Crystal record: MoTi3Si2C2 (R-3m)

MoTi3Si2C2 was built from MoAl3Si2C2 (R-3m; itself made from WTi3C4 by substitution) by replacing Al by Ti.

Quantum ESPRESSO relaxed the cell in PBEsol, with GBRV 1.5 ultrasoft PBEsol pseudopotentials, cutoffs of 50 Ry for the orbitals and 400 Ry for the density, and Gaussian smearing of 0.1 eV. A copy was also relaxed with the machine-learned potential PET-OMAD-S.

Computing times, on virtual CPUs of a shared server
Method | k-points | One run
PBEsol (Quantum ESPRESSO) | 15×15×15 | 5 min on 16 CPUs
PET-OMAD-S | n/a | under 1 s on 1 CPU
One run is the wall time to compute the 8-atom cell from scratch, at fixed geometry with those k-points, plus any analysis of its bands, orbitals and charges, which differs between methods.

A machine-learned potential finds that this structure, once disturbed, distorts and gains at least 58 meV per atom. The density of states is a broadened average over interpolated bands, and can be 20% or more from the value at the Fermi level itself. The formation energy's elemental references include diamond-cubic C.

Property | Method and value
Formation energy (eV/atom) | PBEsol gives −0.647, PET-OMAD-S gives −0.668
Volume per atom (Å³) | PBEsol gives 12.61, PET-OMAD-S gives 12.64
Bulk modulus (GPa) | PET-OMAD-S gives 171
Density of states at E_F (states/eV per atom) | PBEsol gives 0.60

It has no band gap in PBEsol, and the states at the Fermi level are mainly Ti d and Mo d.

At 0 K, PET-OMAD-S finds it unstable, with imaginary vibration in a supercell of 32 atoms (down to 149i cm⁻¹).

{"space_group": "R-3m (No. 166, hexagonal axes)", "abc_angstrom": [3.039, 3.039, 37.838], "angles": [90, 90, 120], "sites": [["C", "6c", 0, 0, 0.133], ["Ti", "6c", 0, 0, 0.2289], ["Ti", "3b", 0, 0, 0.5], ["Si", "6c", 0, 0, 0.382], ["Mo", "3a", 0, 0, 0]]}